Relaxed structures: WMoSi4

One point defect at a time was put into WMoSi4: Si vacancy (next to 3 Mo, 5 Si and 2 W); W vacancy. The perfect cell has 36 atoms. Its lattice was held, and the atoms relaxed.

A neutral W vacancy in WMoSi4 (Cmmm), 36-atom cell, relaxed in PBEsol (VASP):
{"group": "Cmmm", "cell": {"a": 7.822, "b": 13.566, "c": 9.048}, "sites": [["Mo", "4l", 0, 0.5, 0.2505], ["Mo", "8n", 0, 0.1666, 0.2491], ["Si", "4g", 0.1625, 0.5, 0], ["Si", "4h", 0.1664, 0.5, 0.5], ["Si", "8o", 0.1601, 0, 0.2425], ["Si", "8p", 0.1613, 0.1646, 0], ["Si", "8q", 0.1657, 0.1655, 0.5], ["Si", "16r", 0.1665, 0.3334, 0.2495], ["W", "2d", 0, 0, 0.5], ["W", "4i", 0, 0.3348, 0], ["W", "4j", 0, 0.3317, 0.5]]}
